Relaxed structures: BaMgAg

Films of BaMgAg with (001) faces were cut to different thicknesses. Each has the bulk's composition, and bare surfaces. Indices refer to the conventional cell of the ordered crystal (Pnma). The in-plane lattice was held at the bulk's, and all atoms relaxed.

BaMgAg (Pnma), relaxed in PBEsol:
{"group": "Pnma", "cell": {"a": 7.967, "b": 4.843, "c": 9.072}, "sites": [["Ag", "4c", 0.2169, 0.75, 0.6166], ["Ba", "4c", 0.0316, 0.25, 0.8196], ["Mg", "4c", 0.1369, 0.25, 0.4397]]}

The (001) surface of BaMgAg (Pnma), 4.5 Å film, relaxed in r2SCAN:
6
Lattice="8.0844 0 0 0 4.9024 0 0 0 16.2275" pbc="T T F"
Ba 3.857 3.677 6.373
Ag 6.23 1.226 7.333
Mg 0.966 1.226 7.951
Mg 7.119 3.677 8.277
Ag 1.854 3.677 8.895
Ba 4.227 1.226 9.854

The (001) surface of BaMgAg (Pnma), 4.5 Å film, relaxed in PBEsol:
6
Lattice="7.9587 0 0 0 4.8518 0 0 0 16.2275" pbc="T T F"
Ba 3.842 3.639 6.395
Ag 6.11 1.213 7.356
Mg 0.974 1.213 7.875
Mg 6.984 3.639 8.353
Ag 1.849 3.639 8.872
Ba 4.116 1.213 9.833

The (001) surface of BaMgAg (Pnma), 9.0 Å film, relaxed in r2SCAN:
12
Lattice="8.0844 0 0 0 4.9024 0 0 0 20.7141" pbc="T T F"
Ba 3.924 3.677 6.167
Ag 6.275 1.226 7.234
Mg 1.038 1.226 7.448
Mg 7.086 3.677 8.222
Ag 1.75 3.677 8.806
Ba 4.181 1.226 9.74
Ba 0.139 1.226 10.974
Ag 5.792 3.677 11.908
Mg 3.043 3.677 12.492
Mg 5.08 1.226 13.266
Ag 2.233 1.226 13.481
Ba 7.966 3.677 14.547

The (001) surface of BaMgAg (Pnma), 9.0 Å film, relaxed in PBEsol:
12
Lattice="7.9587 0 0 0 4.8518 0 0 0 20.7141" pbc="T T F"
Ba 3.877 3.639 6.309
Ag 6.185 1.213 7.309
Mg 1.048 1.213 7.539
Mg 6.915 3.639 8.442
Ag 1.746 3.639 8.966
Ba 4.105 1.213 9.743
Ba 0.126 1.213 10.971
Ag 5.725 3.639 11.748
Mg 2.935 3.639 12.272
Mg 5.027 1.213 13.175
Ag 2.206 1.213 13.405
Ba 7.856 3.639 14.405

The (001) surface of BaMgAg (Pnma), 13.5 Å film, relaxed in r2SCAN:
18
Lattice="8.0844 0 0 0 4.9024 0 0 0 25.2006" pbc="T T F"
Ba 4.03 3.677 6.11
Ag 6.493 1.226 7.079
Mg 1.261 1.226 7.398
Mg 7.354 3.677 7.99
Ag 1.948 3.677 8.908
Ba 4.437 1.226 9.59
Ba 0.218 1.226 10.82
Ag 5.741 3.677 11.751
Mg 2.924 3.677 12.006
Mg 5.161 1.226 13.195
Ag 2.343 1.226 13.449
Ba 7.867 3.677 14.381
Ba 3.647 3.677 15.61
Ag 6.136 1.226 16.293
Mg 0.73 1.226 17.211
Mg 6.823 3.677 17.803
Ag 1.592 3.677 18.121
Ba 4.054 1.226 19.091

The (001) surface of BaMgAg (Pnma), 13.5 Å film, relaxed in PBEsol:
18
Lattice="7.9587 0 0 0 4.8518 0 0 0 25.2006" pbc="T T F"
Ba 3.948 3.639 6.303
Ag 6.331 1.213 7.237
Mg 1.193 1.213 7.534
Mg 7.08 3.639 8.34
Ag 1.877 3.639 9.03
Ba 4.287 1.213 9.68
Ba 0.201 1.213 10.907
Ag 5.684 3.639 11.663
Mg 2.864 3.639 12.015
Mg 5.095 1.213 13.186
Ag 2.275 1.213 13.538
Ba 7.758 3.639 14.293
Ba 3.672 3.639 15.521
Ag 6.081 1.213 16.17
Mg 0.878 1.213 16.861
Mg 6.766 3.639 17.666
Ag 1.627 3.639 17.964
Ba 4.011 1.213 18.897

The (001) surface of BaMgAg (Pnma), 17.9 Å film, relaxed in r2SCAN:
24
Lattice="8.0844 0 0 0 4.9024 0 0 0 29.6872" pbc="T T F"
Ba 3.935 3.677 6.016
Ag 6.394 1.226 6.97
Mg 1.155 1.226 7.304
Mg 7.233 3.677 7.939
Ag 1.845 3.677 8.813
Ba 4.337 1.226 9.477
Ba 0.163 1.226 10.742
Ag 5.651 3.677 11.588
Mg 2.84 3.677 11.933
Mg 5.027 1.226 13.034
Ag 2.199 1.226 13.53
Ba 7.729 3.677 14.216
Ba 3.686 3.677 15.471
Ag 6.241 1.226 16.157
Mg 0.985 1.226 16.653
Mg 6.882 3.677 17.754
Ag 1.609 3.677 18.099
Ba 4.205 1.226 18.945
Ba 0.294 1.226 20.21
Ag 5.887 3.677 20.874
Mg 3.19 3.677 21.748
Mg 5.197 1.226 22.384
Ag 2.351 1.226 22.717
Ba 7.977 3.677 23.671

The (001) surface of BaMgAg (Pnma), 17.9 Å film, relaxed in PBEsol:
24
Lattice="7.9587 0 0 0 4.8518 0 0 0 29.6872" pbc="T T F"
Ba 3.886 3.639 6.286
Ag 6.258 1.213 7.214
Mg 1.11 1.213 7.521
Mg 6.981 3.639 8.372
Ag 1.798 3.639 9.011
Ba 4.207 1.213 9.654
Ba 0.168 1.213 10.906
Ag 5.637 3.639 11.57
Mg 2.821 3.639 12.008
Mg 5.024 1.213 13.125
Ag 2.2 1.213 13.602
Ba 7.663 3.639 14.222
Ba 3.683 3.639 15.465
Ag 6.179 1.213 16.085
Mg 1.045 1.213 16.562
Mg 6.8 3.639 17.679
Ag 1.658 3.639 18.117
Ba 4.147 1.213 18.781
Ba 0.227 1.213 20.033
Ag 5.777 3.639 20.677
Mg 3.002 3.639 21.315
Mg 5.089 1.213 22.167
Ag 2.278 1.213 22.474
Ba 7.866 3.639 23.401
